Relaxed structures: V5Pd7

Films of V5Pd7 with (100) faces were cut to different thicknesses. Each has the bulk's composition, and bare surfaces. Indices refer to the conventional cell of the ordered crystal (C2/m). On the cubic axes of the simpler crystal in which V and Pd aren't told apart, (100) is of the type {110}. The in-plane lattice was held at the bulk's, and all atoms relaxed.

The (100) surface of V5Pd7 (C2/m), 4.1 Å film, spin-polarized, relaxed in r2SCAN:
12
Lattice="3.8084 0 0 0 10.8036 0 0 0 15.8125" pbc="T T F"
Pd 0 2.659 6.445
Pd 0 10.681 6.416
Pd 0 7.929 6.703
V 0 5.356 6.761
V 1.904 1.304 7.57
Pd 1.904 4.012 7.906
V 1.904 9.413 7.906
V 1.904 6.719 8.243
Pd 0 0.094 9.109
V 0 2.667 9.051
Pd 0 5.364 9.368
Pd 0 8.146 9.396

The (100) surface of V5Pd7 (C2/m), 4.1 Å film, spin-polarized, relaxed in PBEsol (doubtful):
12
Lattice="3.7841 0 0 0 10.7474 0 0 0 15.8125" pbc="T T F"
Pd 0 2.655 6.442
Pd 0 10.677 6.39
Pd 0 7.972 6.711
V 0 5.506 6.943
V 1.892 1.228 7.518
Pd 1.892 3.991 7.906
V 1.892 9.364 7.906
V 1.892 6.753 8.295
V 0 2.476 8.87
Pd 0 0.01 9.101
Pd 0 5.327 9.37
Pd 0 8.052 9.423

The (100) surface of V5Pd7 (C2/m), 8.1 Å film, relaxed in r2SCAN:
24
Lattice="3.8084 0 0 0 10.8036 0 0 0 19.8765" pbc="T T F"
Pd 0 10.762 6.439
Pd 0 2.642 6.632
Pd 0 8.075 6.583
V 0 5.607 6.873
V 1.904 1.278 7.762
Pd 1.904 4.096 7.838
V 1.904 9.327 7.894
V 1.904 6.751 8.077
Pd 0 0.003 9.098
V 0 2.697 9.244
Pd 0 8.031 9.298
Pd 0 5.253 9.386
Pd 1.904 1.38 10.49
V 1.904 3.936 10.632
Pd 1.904 9.406 10.579
Pd 1.904 6.63 10.779
V 0 10.686 11.8
Pd 0 2.536 12.038
V 0 8.11 11.982
V 0 5.355 12.115
V 1.904 1.025 13.003
Pd 1.904 3.991 13.245
Pd 1.904 9.362 13.293
Pd 1.904 6.674 13.437

The (100) surface of V5Pd7 (C2/m), 8.1 Å film, relaxed in PBEsol:
24
Lattice="3.7841 0 0 0 10.7474 0 0 0 19.8765" pbc="T T F"
Pd 0 10.7 6.499
Pd 0 2.629 6.647
Pd 0 8.019 6.603
V 0 5.542 6.869
V 1.892 1.273 7.791
Pd 1.892 4.059 7.866
V 1.892 9.294 7.917
V 1.892 6.703 8.061
Pd 0 0.001 9.13
V 0 2.676 9.249
Pd 0 7.996 9.288
Pd 0 5.23 9.37
Pd 1.892 1.368 10.507
V 1.892 3.922 10.628
Pd 1.892 9.35 10.589
Pd 1.892 6.597 10.747
V 0 10.643 11.815
Pd 0 2.539 12.01
V 0 8.051 11.96
V 0 5.325 12.085
V 1.892 1.056 13.008
Pd 1.892 3.97 13.229
Pd 1.892 9.327 13.273
Pd 1.892 6.645 13.377

The (100) surface of V5Pd7 (C2/m), 12.2 Å film, relaxed in r2SCAN:
36
Lattice="3.8084 0 0 0 10.8036 0 0 0 23.9404" pbc="T T F"
Pd 0 8.074 6.529
Pd 0 10.762 6.519
Pd 0 2.626 6.589
V 0 5.598 6.8
Pd 1.904 4.086 7.782
V 1.904 1.347 7.89
V 1.904 9.307 7.872
V 1.904 6.759 8.007
V 0 2.657 9.214
Pd 0 8.017 9.249
Pd 0 10.8 9.169
Pd 0 5.243 9.306
V 1.904 3.888 10.523
Pd 1.904 1.321 10.607
Pd 1.904 9.383 10.589
Pd 1.904 6.598 10.695
V 0 10.687 11.888
Pd 0 2.621 11.97
V 0 8.023 11.97
V 0 5.359 12.052
Pd 1.904 9.448 13.245
Pd 1.904 3.921 13.334
V 1.904 1.355 13.418
Pd 1.904 6.664 13.351
Pd 0 -0.001 14.635
V 0 2.586 14.726
Pd 0 8.029 14.691
Pd 0 5.246 14.772
V 1.904 9.287 15.934
V 1.904 3.895 16.05
V 1.904 6.739 16.068
Pd 1.904 1.156 16.158
V 0 10.448 17.14
Pd 0 2.616 17.351
Pd 0 5.284 17.421
Pd 0 7.973 17.412

The (100) surface of V5Pd7 (C2/m), 12.2 Å film, relaxed in PBEsol:
36
Lattice="3.7841 0 0 0 10.7474 0 0 0 23.9404" pbc="T T F"
Pd 0 2.608 6.637
Pd 0 8.015 6.575
Pd 0 10.697 6.567
V 0 5.527 6.815
Pd 1.892 4.046 7.836
V 1.892 1.3 7.901
V 1.892 9.281 7.91
V 1.892 6.705 8.015
V 0 2.645 9.241
Pd 0 10.738 9.203
Pd 0 5.224 9.313
Pd 0 7.98 9.262
V 1.892 3.877 10.545
Pd 1.892 1.318 10.608
Pd 1.892 9.332 10.608
Pd 1.892 6.57 10.696
V 0 10.638 11.897
Pd 0 2.608 11.97
V 0 5.325 12.043
V 0 7.981 11.97
Pd 1.892 9.393 13.244
Pd 1.892 3.897 13.332
Pd 1.892 6.631 13.332
V 1.892 1.339 13.396
Pd 0 10.739 14.627
V 0 2.571 14.7
Pd 0 5.224 14.738
Pd 0 7.982 14.679
V 1.892 9.258 15.926
V 1.892 3.915 16.04
V 1.892 6.682 16.03
Pd 1.892 1.169 16.105
V 0 10.436 17.125
Pd 0 2.608 17.304
Pd 0 5.266 17.374
Pd 0 7.948 17.365
